Relaxed structures: SrMgO2

Films of SrMgO2 with (001) faces were cut to different thicknesses. Each has the bulk's composition, and bare surfaces. The in-plane lattice was held at the bulk's, and all atoms relaxed.

The (001) surface of SrMgO2 (Pnma), 5.4 Å film, relaxed in PBEsol (Quantum ESPRESSO):
8
Lattice="5.6874 0 0 0 3.3965 0 0 0 17.9299" pbc="T T F"
O 4.533 0.849 6.864
Mg 5.024 2.547 7.488
Sr 2.395 0.849 7.859
O 0.875 2.547 8.72
O 3.718 2.547 9.21
Sr 5.239 0.849 10.071
Mg 2.18 2.547 10.442
O 1.689 0.849 11.066

The (001) surface of SrMgO2 (Pnma), 10.8 Å film, relaxed in PBEsol (Quantum ESPRESSO):
16
Lattice="5.6874 0 0 0 3.3965 0 0 0 23.3509" pbc="T T F"
O 4.667 0.849 6.86
Mg 5.078 2.547 7.538
Sr 2.409 0.849 7.75
O 0.917 2.547 8.855
O 3.652 2.547 9.039
Sr 5.173 0.849 10.088
Mg 2.334 2.547 10.523
O 1.644 0.849 11.426
O 4.044 2.547 11.925
Mg 3.353 0.849 12.828
Sr 0.514 2.547 13.263
O 2.036 0.849 14.312
O 4.77 0.849 14.496
Sr 3.278 2.547 15.601
Mg 0.609 0.849 15.812
O 1.02 2.547 16.491

The (001) surface of SrMgO2 (Pnma), 16.3 Å film, relaxed in PBEsol (Quantum ESPRESSO):
24
Lattice="5.6874 0 0 0 3.3965 0 0 0 28.7719" pbc="T T F"
O 4.649 0.849 6.856
Mg 5.06 2.547 7.535
Sr 2.388 0.849 7.746
O 0.897 2.547 8.853
O 3.633 2.547 9.032
Sr 5.148 0.849 10.084
Mg 2.323 2.547 10.52
O 1.621 0.849 11.424
O 3.996 2.547 11.919
Mg 3.341 0.849 12.851
Sr 0.532 2.547 13.204
O 1.988 0.849 14.386
O 4.832 0.849 14.386
Sr 3.375 2.547 15.568
Mg 0.497 0.849 15.921
O 1.153 2.547 16.853
O 4.465 0.849 17.348
Mg 5.167 2.547 18.252
Sr 2.305 0.849 18.688
O 0.789 2.547 19.74
O 3.741 2.547 19.918
Sr 5.232 0.849 21.026
Mg 2.216 2.547 21.237
O 1.805 0.849 21.916
